Relaxed structures: ScIn3S6

Biaxial strain was applied to ScIn3S6 in the (10-10) plane. Positive strain is tensile. The atoms and the rest of the lattice relaxed, so that the only stress is the imposed one.

ScIn3S6 (R-3), relaxed in r2SCAN (VASP):
{"group": "R-3", "cell": {"a": 6.571, "c": 35.328}, "sites": [["In", "6c", 0, 0, 0.0724], ["In", "6c", 0, 0, 0.1778], ["In", "6c", 0, 0, 0.4267], ["S", "18f", 0.0019, 0.2999, 0.1249], ["S", "18f", 0.0086, 0.6974, 0.3747], ["Sc", "6c", 0, 0, 0.3275]]}

ScIn3S6 (R-3), -1% biaxial strain in the (10-10) plane, relaxed in r2SCAN (VASP):
{"group": "P-1", "cell": {"a": 6.505, "b": 6.604, "c": 12.254, "alpha": 74.57, "beta": 74.61, "gamma": 60.5}, "sites": [["In", "2i", 0.073, 0.0702, 0.7836], ["In", "2i", 0.1785, 0.1807, 0.4655], ["In", "2i", 0.4231, 0.4293, 0.7193], ["S", "2i", 0.0617, 0.383, 0.8756], ["S", "2i", 0.1267, 0.8256, 0.6251], ["S", "2i", 0.1756, 0.5776, 0.3747], ["S", "2i", 0.3242, 0.9365, 0.1238], ["S", "2i", 0.3825, 0.6764, 0.8761], ["S", "2i", 0.4231, 0.1262, 0.6256], ["Sc", "2i", 0.3278, 0.326, 0.0178]]}

ScIn3S6 (R-3), -1% biaxial strain in the (10-10) plane, relaxed in PBEsol (VASP):
{"group": "P-1", "cell": {"a": 6.47, "b": 6.57, "c": 12.151, "alpha": 74.52, "beta": 74.56, "gamma": 60.5}, "sites": [["In", "2i", 0.0724, 0.0695, 0.7852], ["In", "2i", 0.1792, 0.1815, 0.4634], ["In", "2i", 0.4231, 0.4294, 0.719], ["S", "2i", 0.0605, 0.3845, 0.8761], ["S", "2i", 0.1278, 0.8278, 0.625], ["S", "2i", 0.1732, 0.5807, 0.3745], ["S", "2i", 0.3259, 0.9373, 0.1234], ["S", "2i", 0.3839, 0.6751, 0.8767], ["S", "2i", 0.4205, 0.1268, 0.6257], ["Sc", "2i", 0.3279, 0.3263, 0.0171]]}

ScIn3S6 (R-3), -0.5% biaxial strain in the (10-10) plane, relaxed in r2SCAN (VASP):
{"group": "P-1", "cell": {"a": 6.538, "b": 6.587, "c": 12.314, "alpha": 74.59, "beta": 74.6, "gamma": 60.25}, "sites": [["In", "2i", 0.0727, 0.0713, 0.7833], ["In", "2i", 0.1781, 0.1792, 0.466], ["In", "2i", 0.4249, 0.428, 0.7197], ["S", "2i", 0.0626, 0.3831, 0.8758], ["S", "2i", 0.1267, 0.8253, 0.6252], ["S", "2i", 0.1753, 0.5774, 0.3746], ["S", "2i", 0.3234, 0.9365, 0.1239], ["S", "2i", 0.3829, 0.6768, 0.8761], ["S", "2i", 0.423, 0.1265, 0.6255], ["Sc", "2i", 0.3277, 0.3267, 0.0177]]}

ScIn3S6 (R-3), -0.5% biaxial strain in the (10-10) plane, relaxed in PBEsol (VASP):
{"group": "P-1", "cell": {"a": 6.503, "b": 6.552, "c": 12.21, "alpha": 74.54, "beta": 74.56, "gamma": 60.25}, "sites": [["In", "2i", 0.0721, 0.0707, 0.7848], ["In", "2i", 0.1788, 0.1799, 0.464], ["In", "2i", 0.425, 0.4281, 0.7195], ["S", "2i", 0.0616, 0.3848, 0.8763], ["S", "2i", 0.1276, 0.8275, 0.6253], ["S", "2i", 0.173, 0.5803, 0.3745], ["S", "2i", 0.3249, 0.9373, 0.1235], ["S", "2i", 0.3845, 0.6755, 0.8766], ["S", "2i", 0.4202, 0.1271, 0.6256], ["Sc", "2i", 0.3279, 0.327, 0.017]]}

ScIn3S6 (R-3), +0.5% biaxial strain in the (10-10) plane, relaxed in r2SCAN (VASP):
{"group": "P-1", "cell": {"a": 6.556, "b": 6.556, "c": 12.422, "alpha": 74.8, "beta": 74.8, "gamma": 60.49}, "sites": [["In", "2i", 0.0716, 0.0741, 0.7796], ["In", "2i", 0.3225, 0.3209, 0.033], ["In", "2i", 0.4279, 0.4281, 0.7174], ["S", "2i", 0.0771, 0.6753, 0.8747], ["S", "2i", 0.1164, 0.4372, 0.6241], ["S", "2i", 0.1779, 0.8827, 0.3759], ["S", "2i", 0.3252, 0.6261, 0.1254], ["S", "2i", 0.3732, 0.0769, 0.8744], ["S", "2i", 0.4357, 0.8239, 0.6238], ["Sc", "2i", 0.1727, 0.1729, 0.4826]]}

ScIn3S6 (R-3), +0.5% biaxial strain in the (10-10) plane, relaxed in PBEsol (VASP):
{"group": "P-1", "cell": {"a": 6.519, "b": 6.52, "c": 12.317, "alpha": 74.76, "beta": 74.76, "gamma": 60.49}, "sites": [["In", "2i", 0.0716, 0.0741, 0.7797], ["In", "2i", 0.3218, 0.3203, 0.035], ["In", "2i", 0.4285, 0.4287, 0.7159], ["S", "2i", 0.0802, 0.6729, 0.8746], ["S", "2i", 0.1146, 0.4381, 0.6236], ["S", "2i", 0.1768, 0.8842, 0.3765], ["S", "2i", 0.3272, 0.6268, 0.1255], ["S", "2i", 0.3729, 0.0797, 0.8742], ["S", "2i", 0.4364, 0.8255, 0.6233], ["Sc", "2i", 0.1724, 0.1727, 0.4833]]}

ScIn3S6 (R-3), +1% biaxial strain in the (10-10) plane, relaxed in r2SCAN (VASP):
{"group": "P-1", "cell": {"a": 6.541, "b": 6.542, "c": 12.472, "alpha": 74.99, "beta": 74.99, "gamma": 60.97}, "sites": [["In", "2i", 0.0699, 0.0749, 0.7793], ["In", "2i", 0.3228, 0.3198, 0.0326], ["In", "2i", 0.4281, 0.4286, 0.7177], ["S", "2i", 0.077, 0.6755, 0.8747], ["S", "2i", 0.1161, 0.4378, 0.6241], ["S", "2i", 0.1785, 0.8821, 0.3759], ["S", "2i", 0.3256, 0.6255, 0.1255], ["S", "2i", 0.3731, 0.0768, 0.8743], ["S", "2i", 0.435, 0.8249, 0.6235], ["Sc", "2i", 0.173, 0.1732, 0.4828]]}

ScIn3S6 (R-3), +1% biaxial strain in the (10-10) plane, relaxed in PBEsol (VASP):
{"group": "P-1", "cell": {"a": 6.505, "b": 6.505, "c": 12.366, "alpha": 74.95, "beta": 74.95, "gamma": 60.98}, "sites": [["In", "2i", 0.0699, 0.0748, 0.7794], ["In", "2i", 0.322, 0.3191, 0.0344], ["In", "2i", 0.4287, 0.4293, 0.7162], ["S", "2i", 0.0802, 0.6731, 0.8746], ["S", "2i", 0.1143, 0.4388, 0.6236], ["S", "2i", 0.1775, 0.8834, 0.3764], ["S", "2i", 0.3274, 0.6263, 0.1255], ["S", "2i", 0.373, 0.0794, 0.874], ["S", "2i", 0.4355, 0.8267, 0.623], ["Sc", "2i", 0.1726, 0.1731, 0.4834]]}

ScIn3S6 (R-3), +1% biaxial strain in the (10-10) plane, other dimensions held, relaxed in r2SCAN (VASP):
{"group": "P-1", "cell": {"a": 6.588, "b": 6.588, "c": 12.485, "alpha": 74.78, "beta": 74.78, "gamma": 60.49}, "sites": [["In", "2i", 0.0719, 0.0721, 0.7827], ["In", "2i", 0.1791, 0.1774, 0.4671], ["In", "2i", 0.4258, 0.4285, 0.7204], ["S", "2i", 0.0636, 0.3831, 0.8761], ["S", "2i", 0.1258, 0.8256, 0.6255], ["S", "2i", 0.1752, 0.577, 0.3746], ["S", "2i", 0.3242, 0.9351, 0.1236], ["S", "2i", 0.3822, 0.6775, 0.8761], ["S", "2i", 0.4229, 0.1268, 0.6256], ["Sc", "2i", 0.3271, 0.3272, 0.0174]]}

ScIn3S6 (R-3), +1% biaxial strain in the (10-10) plane, other dimensions held, relaxed in PBEsol (VASP):
{"group": "P-1", "cell": {"a": 6.552, "b": 6.552, "c": 12.38, "alpha": 74.74, "beta": 74.74, "gamma": 60.49}, "sites": [["In", "2i", 0.0719, 0.074, 0.7796], ["In", "2i", 0.3219, 0.3206, 0.0346], ["In", "2i", 0.4284, 0.4285, 0.7159], ["S", "2i", 0.08, 0.6728, 0.8744], ["S", "2i", 0.1154, 0.4372, 0.6233], ["S", "2i", 0.1763, 0.8836, 0.3767], ["S", "2i", 0.3273, 0.6266, 0.1257], ["S", "2i", 0.3731, 0.0796, 0.8742], ["S", "2i", 0.4357, 0.8257, 0.623], ["Sc", "2i", 0.1725, 0.1727, 0.4831]]}
